Relaxed structures: TaW

A uniaxial stress strained TaW along [100]. Positive strain is tensile. The atoms and the rest of the lattice relaxed, so that the only stress is the imposed one.

TaW (Cmmm), relaxed in PBEsol (VASP):
{"group": "Cmmm", "cell": {"a": 3.206, "b": 4.565, "c": 4.516}, "sites": [["Ta", "2c", 0, 0.5, 0.5], ["W", "2a", 0, 0, 0]]}

TaW (Cmmm), relaxed in RPBE (Quantum ESPRESSO):
{"group": "Cmmm", "cell": {"a": 3.254, "b": 4.643, "c": 4.571}, "sites": [["Ta", "2c", 0, 0.5, 0.5], ["W", "2a", 0, 0, 0]]}

TaW (Cmmm), -3% uniaxial strain along [100], relaxed in PBEsol (VASP):
{"group": "Cmmm", "cell": {"a": 3.11, "b": 4.612, "c": 4.564}, "sites": [["Ta", "2c", 0, 0.5, 0.5], ["W", "2a", 0, 0, 0]]}

TaW (Cmmm), -3% uniaxial strain along [100], relaxed in RPBE (Quantum ESPRESSO):
{"group": "Cmmm", "cell": {"a": 3.157, "b": 4.688, "c": 4.625}, "sites": [["Ta", "2c", 0, 0.5, 0.5], ["W", "2a", 0, 0, 0]]}

TaW (Cmmm), -1.5% uniaxial strain along [100], relaxed in PBEsol (VASP):
{"group": "Cmmm", "cell": {"a": 3.158, "b": 4.584, "c": 4.543}, "sites": [["Ta", "2c", 0, 0.5, 0.5], ["W", "2a", 0, 0, 0]]}

TaW (Cmmm), -1.5% uniaxial strain along [100], relaxed in RPBE (Quantum ESPRESSO):
{"group": "Cmmm", "cell": {"a": 3.206, "b": 4.668, "c": 4.597}, "sites": [["Ta", "2c", 0, 0.5, 0.5], ["W", "2a", 0, 0, 0]]}

TaW (Cmmm), +1.5% uniaxial strain along [100], relaxed in PBEsol (VASP):
{"group": "Cmmm", "cell": {"a": 3.254, "b": 4.546, "c": 4.49}, "sites": [["Ta", "2c", 0, 0.5, 0.5], ["W", "2a", 0, 0, 0]]}

TaW (Cmmm), +1.5% uniaxial strain along [100], relaxed in RPBE (Quantum ESPRESSO):
{"group": "Cmmm", "cell": {"a": 3.303, "b": 4.619, "c": 4.547}, "sites": [["Ta", "2c", 0, 0.5, 0.5], ["W", "2a", 0, 0, 0]]}

TaW (Cmmm), +3% uniaxial strain along [100], relaxed in PBEsol (VASP):
{"group": "Cmmm", "cell": {"a": 3.302, "b": 4.531, "c": 4.464}, "sites": [["Ta", "2c", 0, 0.5, 0.5], ["W", "2a", 0, 0, 0]]}

TaW (Cmmm), +3% uniaxial strain along [100], relaxed in RPBE (Quantum ESPRESSO):
{"group": "Cmmm", "cell": {"a": 3.352, "b": 4.598, "c": 4.526}, "sites": [["Ta", "2c", 0, 0.5, 0.5], ["W", "2a", 0, 0, 0]]}

TaW (Cmmm), +3% uniaxial strain along [100], relaxed in r2SCAN (VASP):
{"group": "Cmmm", "cell": {"a": 3.326, "b": 4.567, "c": 4.482}, "sites": [["Ta", "2c", 0, 0.5, 0.5], ["W", "2a", 0, 0, 0]]}

TaW (Cmmm), +3% uniaxial strain along [100], other dimensions held, relaxed in PBEsol (VASP):
{"group": "Cmmm", "cell": {"a": 3.302, "b": 4.565, "c": 4.516}, "sites": [["Ta", "2c", 0, 0.5, 0.5], ["W", "2a", 0, 0, 0]]}

TaW (Cmmm), +3% uniaxial strain along [100], other dimensions held, relaxed in RPBE (Quantum ESPRESSO):
{"group": "Cmmm", "cell": {"a": 3.352, "b": 4.643, "c": 4.571}, "sites": [["Ta", "2c", 0, 0.5, 0.5], ["W", "2a", 0, 0, 0]]}
